Relaxed structures: TiGeO4

Films of TiGeO4 with (001) faces were cut to different thicknesses. Each has the bulk's composition, and bare surfaces. The in-plane lattice was held at the bulk's, and all atoms relaxed.

The (001) surface of TiGeO4 (I41/a), 5.1 Å film, relaxed in PBEsol (Quantum ESPRESSO):
12
Lattice="4.6993 0 0 0 4.6993 0 0 0 17.2332" pbc="T T F"
O 3.406 1.256 6.505
O 1.293 3.444 6.505
Ge 0 2.35 7.175
Ti 2.35 0 7.457
O 0.906 1.097 8.058
O 3.794 3.603 8.058
O 3.255 1.097 9.175
O 1.444 3.603 9.175
Ti 0 0 9.776
Ge 2.35 2.35 10.058
O 1.056 1.256 10.729
O 3.643 3.444 10.729

The (001) surface of TiGeO4 (I41/a), 7.7 Å film, relaxed in PBEsol (Quantum ESPRESSO):
18
Lattice="4.6993 0 0 0 4.6993 0 0 0 19.7845" pbc="T T F"
O 3.442 1.218 6.458
O 1.257 3.482 6.458
Ge 0 2.35 7.127
Ti 2.35 0 7.423
O 0.961 1.177 8.057
O 3.738 3.523 8.057
O 3.252 1 9.117
O 1.447 3.699 9.117
Ti 0 0 9.892
Ge 2.35 2.35 9.892
O 1 1.447 10.667
O 3.699 3.252 10.667
O 3.523 0.961 11.728
O 1.177 3.738 11.728
Ti 0 2.35 12.362
Ge 2.35 0 12.658
O 1.218 1.257 13.326
O 3.482 3.442 13.326

The (001) surface of TiGeO4 (I41/a), 10.2 Å film, relaxed in PBEsol (Quantum ESPRESSO):
24
Lattice="4.6993 0 0 0 4.6993 0 0 0 22.3359" pbc="T T F"
O 3.602 1.053 6.396
O 1.097 3.646 6.396
Ge 0 2.35 7.032
Ti 2.35 0 7.374
O 1.236 1.456 7.944
O 3.463 3.243 7.944
O 3.366 0.864 9.089
O 1.333 3.836 9.089
Ge 2.35 2.35 9.493
Ti 0 0 10.169
O 1.077 1.55 10.575
O 3.622 3.149 10.575
O 3.622 0.8 11.761
O 1.077 3.9 11.761
Ti 0 2.35 12.167
Ge 2.35 0 12.843
O 1.333 1.486 13.247
O 3.366 3.213 13.247
O 3.463 0.894 14.392
O 1.236 3.806 14.392
Ti 2.35 2.35 14.962
Ge 0 0 15.304
O 1.097 1.296 15.94
O 3.602 3.403 15.94
